Relaxed structures: CoSi2

The outermost plane of Si on both faces of a (110) film of CoSi2 was replaced by Ti or W. The film has 12 atoms in its cell. They relaxed, at the in-plane lattice that an earlier step gave it.

A (110) film of CoSi2, about 8 Å thick, with Ti for the outermost Si, relaxed in PBEsol (GPAW):
12
Lattice="3.7569 0 0 0 5.3131 0 0 0 18.6961" pbc="T T F"
Ti 0 1.341 6.291
Ti 0 3.972 6.291
Co 1.878 2.657 6.517
Co 0 0 8.344
Si 1.878 1.353 8.395
Si 1.878 3.96 8.395
Si 0 1.303 10.301
Si 0 4.01 10.301
Co 1.878 2.657 10.352
Co 0 0 12.179
Ti 1.878 1.315 12.405
Ti 1.878 3.998 12.405

A (110) film of CoSi2, about 8 Å thick, with W for the outermost Si, spin-polarized, relaxed in PBEsol (GPAW):
12
Lattice="3.7569 0 0 0 5.3131 0 0 0 18.6961" pbc="T T F"
W 0 1.239 6.298
W 0 4.074 6.298
Co 1.878 2.657 6.498
Co 0 0 8.396
Si 1.878 1.365 8.375
Si 1.878 3.949 8.375
Si 0 1.292 10.321
Co 1.878 2.657 10.3
Si 0 4.021 10.321
Co 0 0 12.198
W 1.878 1.418 12.398
W 1.878 3.895 12.398
